Relaxed structures: Pd3S

Biaxial strain was applied to Pd3S in the (010) plane. Positive strain is tensile. The atoms and the rest of the lattice relaxed, so that the only stress is the imposed one.

Pd3S (Cmcm), relaxed in r2SCAN+D3(BJ):
{"group": "Cmcm", "cell": {"a": 7.352, "b": 5.349, "c": 6.258}, "sites": [["Pd", "4a", 0, 0, 0], ["Pd", "8g", 0.1949, 0.3442, 0.25], ["S", "4c", 0, 0.3125, 0.75]]}

Pd3S (Cmcm), -2% biaxial strain in the (010) plane, relaxed in r2SCAN:
{"group": "Cmcm", "cell": {"a": 7.211, "b": 5.46, "c": 6.279}, "sites": [["Pd", "4a", 0, 0, 0], ["Pd", "8g", 0.1941, 0.3457, 0.25], ["S", "4c", 0, 0.3095, 0.75]]}

Pd3S (Cmcm), -2% biaxial strain in the (010) plane, relaxed in PBEsol:
{"group": "Cmcm", "cell": {"a": 7.175, "b": 5.45, "c": 6.077}, "sites": [["Pd", "4a", 0, 0, 0], ["Pd", "8g", 0.1945, 0.3446, 0.25], ["S", "4c", 0, 0.3143, 0.75]]}

Pd3S (Cmcm), -1% biaxial strain in the (010) plane, relaxed in r2SCAN:
{"group": "Cmcm", "cell": {"a": 7.285, "b": 5.405, "c": 6.343}, "sites": [["Pd", "4a", 0, 0, 0], ["Pd", "8g", 0.1943, 0.3455, 0.25], ["S", "4c", 0, 0.309, 0.75]]}

Pd3S (Cmcm), -1% biaxial strain in the (010) plane, relaxed in PBEsol:
{"group": "Cmcm", "cell": {"a": 7.249, "b": 5.394, "c": 6.139}, "sites": [["Pd", "4a", 0, 0, 0], ["Pd", "8g", 0.1949, 0.3443, 0.25], ["S", "4c", 0, 0.314, 0.75]]}

Pd3S (Cmcm), +1% biaxial strain in the (010) plane, relaxed in r2SCAN:
{"group": "Cmcm", "cell": {"a": 7.432, "b": 5.304, "c": 6.471}, "sites": [["Pd", "4a", 0, 0, 0], ["Pd", "8g", 0.1944, 0.345, 0.25], ["S", "4c", 0, 0.308, 0.75]]}

Pd3S (Cmcm), +1% biaxial strain in the (010) plane, relaxed in PBEsol:
{"group": "Cmcm", "cell": {"a": 7.395, "b": 5.29, "c": 6.263}, "sites": [["Pd", "4a", 0, 0, 0], ["Pd", "8g", 0.1954, 0.3437, 0.25], ["S", "4c", 0, 0.3136, 0.75]]}

Pd3S (Cmcm), +2% biaxial strain in the (010) plane, relaxed in r2SCAN:
{"group": "Cmcm", "cell": {"a": 7.506, "b": 5.257, "c": 6.535}, "sites": [["Pd", "4a", 0, 0, 0], ["Pd", "8g", 0.1943, 0.3449, 0.25], ["S", "4c", 0, 0.3074, 0.75]]}

Pd3S (Cmcm), +2% biaxial strain in the (010) plane, relaxed in PBEsol:
{"group": "Cmcm", "cell": {"a": 7.468, "b": 5.242, "c": 6.325}, "sites": [["Pd", "4a", 0, 0, 0], ["Pd", "8g", 0.1954, 0.3436, 0.25], ["S", "4c", 0, 0.3132, 0.75]]}

Pd3S (Cmcm), +2% biaxial strain in the (010) plane, relaxed in r2SCAN+D3(BJ):
{"group": "Cmcm", "cell": {"a": 7.499, "b": 5.251, "c": 6.383}, "sites": [["Pd", "4a", 0, 0, 0], ["Pd", "8g", 0.1949, 0.3436, 0.25], ["S", "4c", 0, 0.312, 0.75]]}

Pd3S (Cmcm), +2% biaxial strain in the (010) plane, other dimensions held, relaxed in r2SCAN:
{"group": "Cmcm", "cell": {"a": 7.506, "b": 5.354, "c": 6.535}, "sites": [["Pd", "4a", 0, 0, 0], ["Pd", "8g", 0.1944, 0.3486, 0.25], ["S", "4c", 0, 0.305, 0.75]]}

Pd3S (Cmcm), +2% biaxial strain in the (010) plane, other dimensions held, relaxed in PBEsol:
{"group": "Cmcm", "cell": {"a": 7.468, "b": 5.341, "c": 6.325}, "sites": [["Pd", "4a", 0, 0, 0], ["Pd", "8g", 0.1953, 0.3468, 0.25], ["S", "4c", 0, 0.3107, 0.75]]}
